TiMoSi2 (P4mm)

TiMoSi2 was built from TiMoGe2 (P4mm; itself made from TiCu by substitution) by replacing Ge by Si.

How was it computed?
Structure relaxed by PBEsol in a DFT program. Relaxed separately: the machine-learned potential PET-OMat-S.

Computing times, on virtual CPUs of a shared Intel Xeon (Granite Rapids) server
Method | k-points | Work | Runs | Total CPU time
PBEsol | 10×10×6 or 11×11×7 | 4 cells of 4 atoms, relaxed, some with phonons, elastic constants, plasma energy and resistivity | 139 | 8.4 h
r2SCAN | 10×10×6 or 11×11×7 | 4 cells of 4 atoms, relaxed, with resistivity | 27 | 22 h
PET-OMat-S | n/a | 4 cells of 4 atoms, relaxed, some with phonons and elastic constants | 117 | 5.5 min
This crystal was computed as one of a series. A total includes any relaxation, mostly from another method's geometry, and further runs for band edges, spin states, other properties or references, whose cells and meshes can differ.

The plasma energy is the unscreened one, from the bands' slopes on the Fermi surface, which was sampled on a fine grid of its own, and not on the k-mesh. It is not the plasmon's energy, which is shifted by transitions between bands. Among metals that have been measured, Drude fits to optical data mostly come within 10% of such values for simple and noble metals. They are up to about 40% lower for transition metals and their compounds, and lower still for strongly correlated ones. The mean over directions is a root mean square, and can be far from the value in any one direction: here the values in the basal plane and along c differ by a factor of up to 1.6. The resistivity is only the part that phonons cause in a perfect, ordered crystal, by the Boltzmann equation with harmonic phonons and no thermal expansion. In tests, half of 39 compounds measured 1.2 to 2 times PBEsol's, in part from their defects. A third measured more, carbides often several times as much, and a few somewhat less. The mean over directions is the inverse of the mean conductivity, and is near a polycrystal's value.

What does the calculation predict?
Formation energy (eV/atom): PBEsol gives −0.535, PET-OMat-S gives −0.441
Volume per atom (Å³): PBEsol gives 14.09, PET-OMat-S gives 14.45
Resistivity from phonons at 300 K (mean over directions), in μΩ cm: PBEsol gives 14.5
Drude plasma energy (mean over directions), in eV: PBEsol gives 5.18

It has no band gap in PBEsol, and the states at the Fermi level are mainly Ti d and Mo d.

What is known of its stability?
At 0 K, PBEsol finds no imaginary vibration in a supercell of 72 atoms.

Where are the atoms?
The crystal is tetragonal (P4mm). Its primitive cell in fractional coordinates:
a, b, c = 3.257, 3.257, 5.315 Å; α, β, γ = 90°, 90°, 90°
Ti 0.5 0.5 0.6291
Si 0 0 0.8778
Si 0.5 0.5 0.1314
Mo 0 0 0.3617